Relaxed structures: HfIrAl5

One point defect at a time was put into HfIrAl5: Ir-on-Al antisite (11-fold site); Hf-on-Ir antisite. The perfect cell has 56 atoms. Its lattice was held, and the atoms relaxed.

HfIrAl5 (P4/mmm), relaxed in r2SCAN+rVV10:
{"group": "P4/mmm", "cell": {"a": 4.179, "c": 6.699}, "sites": [["Al", "1c", 0.5, 0.5, 0], ["Al", "4i", 0, 0.5, 0.2959], ["Hf", "1a", 0, 0, 0], ["Ir", "1b", 0, 0, 0.5]]}

A neutral Ir-on-Al antisite (11-fold site) in HfIrAl5 (P4/mmm), 56-atom cell, relaxed in r2SCAN:
{"group": "Fmm2", "cell": {"a": 16.745, "b": 16.745, "c": 13.421}, "sites": [["Al", "4a", 0, 0, 0.4597], ["Al", "4a", 0, 0, 0.7726], ["Al", "4a", 0, 0, 0.9798], ["Al", "8b", 0.25, 0.25, 0.2748], ["Al", "8b", 0.25, 0.25, 0.4766], ["Al", "8c", 0, 0.1228, 0.1249], ["Al", "8c", 0, 0.1241, 0.6238], ["Al", "8c", 0, 0.2479, 0.7723], ["Al", "8c", 0, 0.2493, 0.478], ["Al", "8d", 0.2485, 0, 0.977], ["Al", "8d", 0.2489, 0, 0.775], ["Al", "16e", 0.1132, 0.1203, 0.2759], ["Al", "16e", 0.1238, 0.1258, 0.9775], ["Al", "16e", 0.1239, 0.1247, 0.7741], ["Al", "16e", 0.1262, 0.1255, 0.4779], ["Al", "16e", 0.2498, 0.1255, 0.6269], ["Hf", "8d", 0.1251, 0, 0.6248], ["Hf", "8d", 0.1327, 0, 0.1237], ["Hf", "16e", 0.1263, 0.2494, 0.6264], ["Ir", "4a", 0, 0, 0.2379], ["Ir", "8d", 0.1234, 0, 0.8759], ["Ir", "8d", 0.1305, 0, 0.3813], ["Ir", "16e", 0.1244, 0.2494, 0.3747]]}

A neutral Ir-on-Al antisite (11-fold site) in HfIrAl5 (P4/mmm), 56-atom cell, relaxed in PBEsol:
{"group": "Fmm2", "cell": {"a": 16.711, "b": 16.711, "c": 13.399}, "sites": [["Al", "4a", 0, 0, 0.4597], ["Al", "4a", 0, 0, 0.7721], ["Al", "4a", 0, 0, 0.9798], ["Al", "8b", 0.25, 0.25, 0.2745], ["Al", "8b", 0.25, 0.25, 0.477], ["Al", "8c", 0, 0.1228, 0.1245], ["Al", "8c", 0, 0.1239, 0.6236], ["Al", "8c", 0, 0.2472, 0.7719], ["Al", "8c", 0, 0.249, 0.4781], ["Al", "8d", 0.2483, 0, 0.9774], ["Al", "8d", 0.2489, 0, 0.7746], ["Al", "16e", 0.1124, 0.1204, 0.2758], ["Al", "16e", 0.1238, 0.1257, 0.9778], ["Al", "16e", 0.124, 0.1247, 0.7737], ["Al", "16e", 0.1265, 0.1255, 0.4783], ["Al", "16e", 0.2499, 0.1255, 0.1272], ["Hf", "8d", 0.125, 0, 0.6246], ["Hf", "8d", 0.1323, 0, 0.1238], ["Hf", "16e", 0.1261, 0.2495, 0.6264], ["Ir", "4a", 0, 0, 0.2393], ["Ir", "8d", 0.1234, 0, 0.8758], ["Ir", "8d", 0.1305, 0, 0.3812], ["Ir", "16e", 0.1244, 0.2494, 0.3747]]}

A neutral Ir-on-Al antisite (11-fold site) in HfIrAl5 (P4/mmm), 56-atom cell, relaxed in r2SCAN+rVV10:
{"group": "Fmm2", "cell": {"a": 16.716, "b": 16.716, "c": 13.398}, "sites": [["Al", "4a", 0, 0, 0.4597], ["Al", "4a", 0, 0, 0.7726], ["Al", "4a", 0, 0, 0.98], ["Al", "8b", 0.25, 0.25, 0.2748], ["Al", "8b", 0.25, 0.25, 0.4767], ["Al", "8c", 0, 0.1228, 0.1248], ["Al", "8c", 0, 0.124, 0.6239], ["Al", "8c", 0, 0.2478, 0.7723], ["Al", "8c", 0, 0.2493, 0.478], ["Al", "8d", 0.2485, 0, 0.977], ["Al", "8d", 0.2489, 0, 0.775], ["Al", "16e", 0.1131, 0.1204, 0.2758], ["Al", "16e", 0.1238, 0.1258, 0.9776], ["Al", "16e", 0.1239, 0.1247, 0.7741], ["Al", "16e", 0.1262, 0.1255, 0.4779], ["Al", "16e", 0.2499, 0.1255, 0.6269], ["Hf", "8d", 0.1251, 0, 0.6248], ["Hf", "8d", 0.1326, 0, 0.1237], ["Hf", "16e", 0.1263, 0.2494, 0.6264], ["Ir", "4a", 0, 0, 0.2382], ["Ir", "8d", 0.1234, 0, 0.8759], ["Ir", "8d", 0.1304, 0, 0.3812], ["Ir", "16e", 0.1244, 0.2494, 0.3747]]}

A neutral Hf-on-Ir antisite in HfIrAl5 (P4/mmm), 56-atom cell, relaxed in r2SCAN:
{"group": "I4/mmm", "cell": {"a": 11.841, "c": 13.421}, "sites": [["Al", "16m", 0.1239, 0.1239, 0.3967], ["Al", "16m", 0.1319, 0.1319, 0.1052], ["Al", "16n", 0, 0.2522, 0.2505], ["Al", "32o", 0.1235, 0.3745, 0.3982], ["Hf", "2a", 0, 0, 0], ["Hf", "4d", 0, 0.5, 0.25], ["Hf", "4e", 0, 0, 0.2435], ["Hf", "8f", 0.25, 0.25, 0.25], ["Ir", "2b", 0, 0, 0.5], ["Ir", "4c", 0, 0.5, 0], ["Ir", "8h", 0.2458, 0.2458, 0.5]]}

A neutral Hf-on-Ir antisite in HfIrAl5 (P4/mmm), 56-atom cell, relaxed in PBEsol:
{"group": "I4/mmm", "cell": {"a": 11.816, "c": 13.399}, "sites": [["Al", "16m", 0.124, 0.124, 0.3964], ["Al", "16m", 0.1315, 0.1315, 0.1057], ["Al", "16n", 0, 0.2523, 0.2507], ["Al", "32o", 0.1237, 0.3746, 0.3979], ["Hf", "2a", 0, 0, 0], ["Hf", "4d", 0, 0.5, 0.25], ["Hf", "4e", 0, 0, 0.2437], ["Hf", "8f", 0.25, 0.25, 0.25], ["Ir", "2b", 0, 0, 0.5], ["Ir", "4c", 0, 0.5, 0], ["Ir", "8h", 0.2461, 0.2461, 0.5]]}

A neutral Hf-on-Ir antisite in HfIrAl5 (P4/mmm), 56-atom cell, relaxed in r2SCAN+rVV10:
{"group": "I4/mmm", "cell": {"a": 11.82, "c": 13.398}, "sites": [["Al", "16m", 0.124, 0.124, 0.3967], ["Al", "16m", 0.1318, 0.1318, 0.1054], ["Al", "16n", 0, 0.2521, 0.2506], ["Al", "32o", 0.1235, 0.3745, 0.3981], ["Hf", "2a", 0, 0, 0], ["Hf", "4d", 0, 0.5, 0.25], ["Hf", "4e", 0, 0, 0.2437], ["Hf", "8f", 0.25, 0.25, 0.25], ["Ir", "2b", 0, 0, 0.5], ["Ir", "4c", 0, 0.5, 0], ["Ir", "8h", 0.246, 0.246, 0.5]]}
